Relaxed structures: ScAl3O6

In ScAl3O6, one Sc atom in 4 was replaced by Ca, Cd or Lu. All runs used one cell of 40 atoms, in which the atoms and the lattice relaxed.

Ca substituting for Sc in ScAl3O6 (R3), 1 in 4, spin-polarized, relaxed in r2SCAN (VASP):
{"group": "R3", "cell": {"a": 9.869, "c": 13.243}, "sites": [["Al", "3a", 0, 0, 0.1495], ["Al", "3a", 0, 0, 0.3544], ["Al", "3a", 0, 0, 0.8407], ["Al", "9b", 0.0009, 0.4982, 0.355], ["Al", "9b", 0.0039, 0.5026, 0.8484], ["Al", "9b", 0.1671, 0.3353, 0.4822], ["Ca", "3a", 0, 0, 0.6212], ["O", "9b", 0.0049, 0.6785, 0.0868], ["O", "9b", 0.0051, 0.1636, 0.7569], ["O", "9b", 0.0085, 0.1785, 0.0887], ["O", "9b", 0.0096, 0.3113, 0.5848], ["O", "9b", 0.0145, 0.7954, 0.5814], ["O", "9b", 0.0175, 0.8653, 0.2501], ["O", "9b", 0.1719, 0.0122, 0.4244], ["O", "9b", 0.1733, 0.1409, 0.9172], ["Sc", "9b", 0.0029, 0.5041, 0.6354]]}

Ca substituting for Sc in ScAl3O6 (R3), 1 in 4, spin-polarized, relaxed in PBEsol (VASP):
{"group": "R3", "cell": {"a": 9.884, "c": 13.247}, "sites": [["Al", "3a", 0, 0, 0.149], ["Al", "3a", 0, 0, 0.3544], ["Al", "3a", 0, 0, 0.8415], ["Al", "9b", 0.0007, 0.498, 0.3549], ["Al", "9b", 0.0037, 0.5025, 0.8485], ["Al", "9b", 0.1673, 0.335, 0.4819], ["Ca", "3a", 0, 0, 0.6224], ["O", "9b", 0.0051, 0.1632, 0.7569], ["O", "9b", 0.0055, 0.6792, 0.0865], ["O", "9b", 0.0089, 0.1789, 0.0884], ["O", "9b", 0.0096, 0.3123, 0.5851], ["O", "9b", 0.0145, 0.7969, 0.5816], ["O", "9b", 0.0162, 0.8643, 0.2501], ["O", "9b", 0.1728, 0.0126, 0.4239], ["O", "9b", 0.1736, 0.1418, 0.9176], ["Sc", "9b", 0.0031, 0.5042, 0.6354]]}

Cd substituting for Sc in ScAl3O6 (R3), 1 in 4, spin-polarized, relaxed in r2SCAN (VASP):
{"group": "R3", "cell": {"a": 9.857, "c": 13.261}, "sites": [["Al", "3a", 0, 0, 0.1496], ["Al", "3a", 0, 0, 0.3546], ["Al", "3a", 0, 0, 0.8455], ["Al", "9b", 0.0006, 0.5002, 0.149], ["Al", "9b", 0.002, 0.5006, 0.8476], ["Al", "9b", 0.166, 0.3336, 0.6875], ["Cd", "3a", 0, 0, 0.6302], ["O", "9b", 0.0054, 0.6608, 0.7536], ["O", "9b", 0.0069, 0.1655, 0.7588], ["O", "9b", 0.0078, 0.1781, 0.0881], ["O", "9b", 0.0107, 0.3121, 0.5838], ["O", "9b", 0.0132, 0.8026, 0.5813], ["O", "9b", 0.0186, 0.8651, 0.2493], ["O", "9b", 0.172, 0.4932, 0.0887], ["O", "9b", 0.1765, 0.1445, 0.9168], ["Sc", "9b", 0.001, 0.5015, 0.6355]]}

Cd substituting for Sc in ScAl3O6 (R3), 1 in 4, spin-polarized, relaxed in PBEsol (VASP):
{"group": "R3", "cell": {"a": 9.874, "c": 13.264}, "sites": [["Al", "3a", 0, 0, 0.149], ["Al", "3a", 0, 0, 0.3546], ["Al", "3a", 0, 0, 0.8458], ["Al", "9b", 0.0009, 0.5006, 0.1486], ["Al", "9b", 0.002, 0.5006, 0.8477], ["Al", "9b", 0.1661, 0.3336, 0.6875], ["Cd", "3a", 0, 0, 0.6305], ["O", "9b", 0.0051, 0.66, 0.7534], ["O", "9b", 0.0068, 0.1652, 0.7589], ["O", "9b", 0.0084, 0.1785, 0.0878], ["O", "9b", 0.0108, 0.3131, 0.5841], ["O", "9b", 0.0133, 0.8035, 0.5816], ["O", "9b", 0.0176, 0.8642, 0.2495], ["O", "9b", 0.1717, 0.4924, 0.0883], ["O", "9b", 0.1767, 0.1455, 0.9172], ["Sc", "9b", 0.001, 0.5014, 0.6354]]}

Lu substituting for Sc in ScAl3O6 (R3), 1 in 4, relaxed in r2SCAN (VASP):
{"group": "R3", "cell": {"a": 9.872, "c": 13.218}, "sites": [["Al", "3a", 0, 0, 0.1498], ["Al", "3a", 0, 0, 0.3542], ["Al", "3a", 0, 0, 0.8471], ["Al", "9b", 0.003, 0.502, 0.8481], ["Al", "9b", 0.1668, 0.8315, 0.4827], ["Al", "9b", 0.1674, 0.3355, 0.6878], ["Lu", "3a", 0, 0, 0.6265], ["O", "9b", 0.0054, 0.1617, 0.7552], ["O", "9b", 0.0063, 0.6794, 0.0875], ["O", "9b", 0.0077, 0.1781, 0.0885], ["O", "9b", 0.0111, 0.3123, 0.5839], ["O", "9b", 0.0123, 0.8027, 0.5822], ["O", "9b", 0.0184, 0.8654, 0.2499], ["O", "9b", 0.1721, 0.0112, 0.4235], ["O", "9b", 0.1757, 0.1443, 0.9163], ["Sc", "9b", 0.0012, 0.5018, 0.6353]]}

Lu substituting for Sc in ScAl3O6 (R3), 1 in 4, relaxed in PBEsol (VASP):
{"group": "R3", "cell": {"a": 9.886, "c": 13.223}, "sites": [["Al", "3a", 0, 0, 0.1494], ["Al", "3a", 0, 0, 0.3543], ["Al", "3a", 0, 0, 0.8472], ["Al", "9b", 0.003, 0.5019, 0.8482], ["Al", "9b", 0.1667, 0.8315, 0.4823], ["Al", "9b", 0.1675, 0.3356, 0.6879], ["Lu", "3a", 0, 0, 0.6267], ["O", "9b", 0.0053, 0.1611, 0.755], ["O", "9b", 0.0061, 0.6596, 0.7539], ["O", "9b", 0.0083, 0.1785, 0.0882], ["O", "9b", 0.0113, 0.3134, 0.5841], ["O", "9b", 0.0125, 0.8037, 0.5824], ["O", "9b", 0.0174, 0.8645, 0.2501], ["O", "9b", 0.1722, 0.4939, 0.0899], ["O", "9b", 0.1759, 0.1454, 0.9165], ["Sc", "9b", 0.0012, 0.5018, 0.6354]]}
